Relaxed structures: Cd2Zn5Te7

In Cd2Zn5Te7, one Te atom in 14 (site 7 of 7) was replaced by Sb or Bi. All runs used one cell of 28 atoms, in which the atoms and the lattice relaxed.

Cd2Zn5Te7 (P1), relaxed in r2SCAN+D3(BJ)-ATM:
28
Lattice="-7.2835 2.1901 0.0061 -0.0007 8.7583 -0.0002 1.3357 -4.379 -13.1274" pbc="T T T"
Te -1.338 0 -12.586
Te -1.339 4.379 -12.587
Zn -3.984 0.001 -12.318
Zn -3.984 4.38 -12.318
Te -4.666 2.191 -10.997
Te -4.666 6.57 -10.997
Zn 0.06 0 -10.335
Zn 0.06 4.379 -10.335
Te -0.482 -2.189 -8.938
Te -0.482 2.19 -8.938
Cd -3.265 2.19 -8.569
Cd -3.265 6.569 -8.569
Te -4.015 0.001 -7.01
Te -4.015 4.38 -7.01
Zn -6.591 0.001 -6.557
Zn -6.592 4.38 -6.557
Te 0.114 0 -5.179
Te 0.114 4.38 -5.179
Cd -2.627 -0.001 -4.582
Cd -2.627 4.379 -4.582
Te -3.405 2.189 -3.03
Te -3.405 6.568 -3.03
Zn -6.03 2.19 -2.783
Zn -6.03 6.569 -2.783
Te -6.713 4.38 -1.443
Te -6.713 8.759 -1.443
Zn -2.004 2.189 -0.802
Zn -2.004 6.568 -0.802

Sb substituting for Te (site 7 of 7) in Cd2Zn5Te7 (P1), 1 in 14, relaxed in r2SCAN:
28
Lattice="-7.2982 2.1778 0.0221 0.0113 8.749 -0.0006 1.3619 -4.3718 -13.2654" pbc="T T T"
Te -1.303 0.017 -12.712
Te -1.298 4.376 -12.692
Zn -3.969 -0.059 -12.421
Zn -3.984 4.422 -12.426
Te -4.644 2.183 -11.106
Sb -4.647 6.559 -11.105
Zn 0.089 -0.013 -10.435
Zn 0.141 4.367 -10.426
Te -0.488 -2.194 -9.021
Te -0.478 2.175 -9.024
Cd -3.314 6.563 -8.717
Cd -3.276 2.178 -8.648
Te -4.007 -0.013 -7.053
Te -3.993 4.377 -7.061
Zn -6.599 -0.002 -6.624
Zn -6.581 4.355 -6.628
Te 0.125 0.002 -5.227
Te 0.131 4.371 -5.25
Cd -2.624 0.007 -4.616
Cd -2.614 4.361 -4.621
Te -3.388 6.558 -3.052
Te -3.4 2.186 -3.031
Zn -6.038 2.186 -2.796
Zn -6.027 6.55 -2.831
Te -6.7 8.731 -1.461
Te -6.712 4.382 -1.448
Zn -1.991 2.187 -0.787
Zn -1.983 6.576 -0.808

Sb substituting for Te (site 7 of 7) in Cd2Zn5Te7 (P1), 1 in 14, relaxed in PBEsol:
28
Lattice="-7.2315 2.1601 0.023 0.01 8.6737 -0.0008 1.352 -4.3342 -13.1495" pbc="T T T"
Te -1.287 0.019 -12.602
Te -1.283 4.336 -12.58
Zn -3.927 -0.052 -12.312
Zn -3.939 4.38 -12.318
Te -4.599 2.165 -11.007
Sb -4.604 6.503 -11.008
Zn 0.088 -0.012 -10.342
Zn 0.136 4.332 -10.33
Te -0.49 -2.174 -8.941
Te -0.479 2.158 -8.945
Cd -3.249 2.158 -8.57
Cd -3.284 6.507 -8.637
Te -3.971 -0.014 -6.991
Te -3.956 4.34 -6.999
Zn -6.545 0.001 -6.565
Zn -6.527 4.317 -6.569
Te 0.122 0.002 -5.18
Te 0.126 4.333 -5.207
Cd -2.602 0.009 -4.577
Cd -2.592 4.322 -4.582
Te -3.365 2.167 -3.003
Te -3.353 6.501 -3.028
Zn -5.981 2.169 -2.771
Zn -5.971 6.494 -2.811
Te -6.645 4.347 -1.434
Te -6.632 8.655 -1.448
Zn -1.967 2.166 -0.776
Zn -1.957 6.52 -0.801

Sb substituting for Te (site 7 of 7) in Cd2Zn5Te7 (P1), 1 in 14, relaxed in r2SCAN+D3(BJ)-ATM:
28
Lattice="-7.2615 2.1666 0.0224 0.0111 8.7032 -0.0006 1.3559 -4.349 -13.2054" pbc="T T T"
Te -1.297 0.018 -12.652
Te -1.292 4.352 -12.63
Zn -3.949 -0.057 -12.37
Zn -3.963 4.397 -12.375
Te -4.621 2.171 -11.06
Sb -4.624 6.525 -11.059
Zn 0.089 -0.013 -10.386
Zn 0.14 4.345 -10.376
Te -0.484 -2.182 -8.978
Te -0.473 2.164 -8.981
Cd -3.296 6.529 -8.682
Cd -3.26 2.166 -8.614
Te -3.984 -0.014 -7.021
Te -3.969 4.354 -7.028
Zn -6.565 -0.001 -6.593
Zn -6.547 4.332 -6.597
Te 0.126 0.002 -5.204
Te 0.131 4.348 -5.228
Cd -2.61 0.008 -4.594
Cd -2.6 4.337 -4.598
Te -3.384 2.174 -3.011
Te -3.371 6.524 -3.034
Zn -6.01 2.175 -2.784
Zn -5.998 6.516 -2.82
Te -6.668 8.684 -1.456
Te -6.681 4.36 -1.443
Zn -1.98 2.174 -0.777
Zn -1.972 6.542 -0.8

Bi substituting for Te (site 7 of 7) in Cd2Zn5Te7 (P1), 1 in 14, relaxed in r2SCAN:
28
Lattice="-7.3216 2.1703 0.03 0.0133 8.7249 0 1.3791 -4.3605 -13.3477" pbc="T T T"
Te -1.277 0.022 -12.792
Te -1.284 4.36 -12.773
Zn -3.936 -0.004 -12.56
Zn -3.958 4.352 -12.579
Te -4.653 2.178 -11.153
Bi -4.657 6.539 -11.152
Zn 0.089 -0.014 -10.497
Zn 0.08 4.345 -10.46
Te -0.478 -2.181 -9.059
Te -0.485 2.153 -9.061
Cd -3.283 2.166 -8.679
Cd -3.298 6.554 -8.701
Te -4.015 -0.001 -7.057
Te -4.005 4.354 -7.08
Zn -6.61 -0.001 -6.651
Zn -6.597 4.338 -6.655
Te 0.13 0.002 -5.251
Te 0.129 4.358 -5.291
Cd -2.619 0.012 -4.627
Cd -2.616 4.342 -4.643
Te -3.394 6.536 -3.068
Te -3.402 2.181 -3.032
Zn -6.038 6.528 -2.874
Zn -6.043 2.182 -2.819
Te -6.733 4.375 -1.465
Te -6.723 8.7 -1.49
Zn -1.992 2.182 -0.794
Zn -1.982 6.558 -0.83

Bi substituting for Te (site 7 of 7) in Cd2Zn5Te7 (P1), 1 in 14, relaxed in PBEsol:
28
Lattice="-7.2538 2.1506 0.0318 0.0138 8.6483 -0.0003 1.37 -4.3216 -13.2368" pbc="T T T"
Te -1.258 0.026 -12.686
Te -1.264 4.321 -12.663
Zn -3.891 0.001 -12.453
Zn -3.913 4.307 -12.473
Te -4.605 2.158 -11.055
Bi -4.611 6.481 -11.06
Zn 0.09 -0.014 -10.41
Zn 0.079 4.307 -10.368
Te -0.48 -2.16 -8.984
Te -0.483 2.131 -8.984
Cd -3.252 2.146 -8.605
Cd -3.265 6.496 -8.623
Te -3.98 -0.001 -6.997
Te -3.965 4.315 -7.021
Zn -6.557 0.001 -6.595
Zn -6.539 4.297 -6.6
Te 0.125 4.319 -5.253
Te 0.126 0.003 -5.205
Cd -2.597 0.013 -4.589
Cd -2.591 4.302 -4.604
Te -3.366 2.162 -3.005
Te -3.357 6.478 -3.045
Zn -5.98 6.469 -2.856
Zn -5.985 2.163 -2.793
Te -6.665 4.339 -1.45
Te -6.653 8.621 -1.478
Zn -1.967 2.162 -0.782
Zn -1.953 6.504 -0.823

Bi substituting for Te (site 7 of 7) in Cd2Zn5Te7 (P1), 1 in 14, relaxed in r2SCAN+D3(BJ)-ATM:
28
Lattice="-7.2845 2.1583 0.031 0.0136 8.6782 0 1.374 -4.3371 -13.2887" pbc="T T T"
Te -1.269 0.024 -12.732
Te -1.276 4.337 -12.711
Zn -3.914 -0.003 -12.508
Zn -3.937 4.327 -12.526
Te -4.628 2.165 -11.107
Bi -4.633 6.503 -11.107
Zn 0.09 -0.014 -10.45
Zn 0.082 4.322 -10.412
Te -0.473 -2.169 -9.017
Te -0.479 2.14 -9.019
Cd -3.278 6.519 -8.666
Cd -3.265 2.154 -8.646
Te -3.992 -0.002 -7.025
Te -3.98 4.331 -7.048
Zn -6.576 0 -6.62
Zn -6.561 4.314 -6.626
Te 0.129 4.335 -5.27
Te 0.131 0.003 -5.228
Cd -2.604 0.012 -4.604
Cd -2.601 4.318 -4.62
Te -3.378 6.501 -3.05
Te -3.386 2.169 -3.013
Zn -6.008 6.492 -2.864
Zn -6.014 2.17 -2.805
Te -6.701 4.352 -1.459
Te -6.691 8.652 -1.484
Zn -1.981 2.17 -0.784
Zn -1.97 6.524 -0.822
